Fe9Pt2Ge (Cmmm)

The starting structure is that of Fe3Pt (Pm-3m), with 1/3 of the Pt replaced by Ge in one ordered arrangement.

VASP relaxed the cell in PBE, with PBE PAW potentials (Fe, Ge_d, Pt), a 500 eV cutoff, Gaussian smearing of 0.1 eV. A copy was also relaxed with the machine-learned potential PET-OMat-S.

Computing times, on virtual CPUs of a shared server
Method | k-points | One run
PBE (VASP) | 7×7×9 | 3.1 min on 16 CPUs
PET-OMat-S | n/a | under 1 s on 1 CPU
One run is the wall time to compute the 12-atom cell from scratch, at fixed geometry with those k-points, plus any analysis of its bands, orbitals and charges, which differs between methods.

The density of states is a broadened average over interpolated bands, and can be 20% or more from the value at the Fermi level itself. The spins were started parallel, and another order may lie lower. The k-mesh alone can make changes of about 3% in the density of states, so its trend here is hardly resolved.

The crystal is orthorhombic (Cmmm). Its primitive cell in POSCAR format:
Fe9Pt2Ge
1.0
2.6079 -7.8661 0
2.6079 7.8661 0
0 0 3.7023
Fe Ge Pt
9 1 2
Direct
0.1659 0.3267 0.5
0.6733 0.8341 0.5
0.8355 0.1645 0
0.5 0 0.5
0 0.5 0.5
0.1645 0.8355 0
0.8341 0.6733 0.5
0.3267 0.1659 0.5
0.5 0.5 0
0 0 0
0.3335 0.6665 0
0.6665 0.3335 0

Property | PBE | PET-OMat-S
Formation energy (eV/atom) | −0.080 | −0.079
Spin moment per atom (μB) | 1.92 | n/a
Volume per atom (Å³) | 12.66 | 12.70
Bulk modulus (GPa) | n/a | 141
Density of states within 0.4 eV of E_F (states/eV per atom) | 0.97 | n/a

It has no band gap in PBE, and the states at the Fermi level are mainly Fe d.

At 0 K, PET-OMat-S finds no imaginary vibration in a supercell of 24 atoms.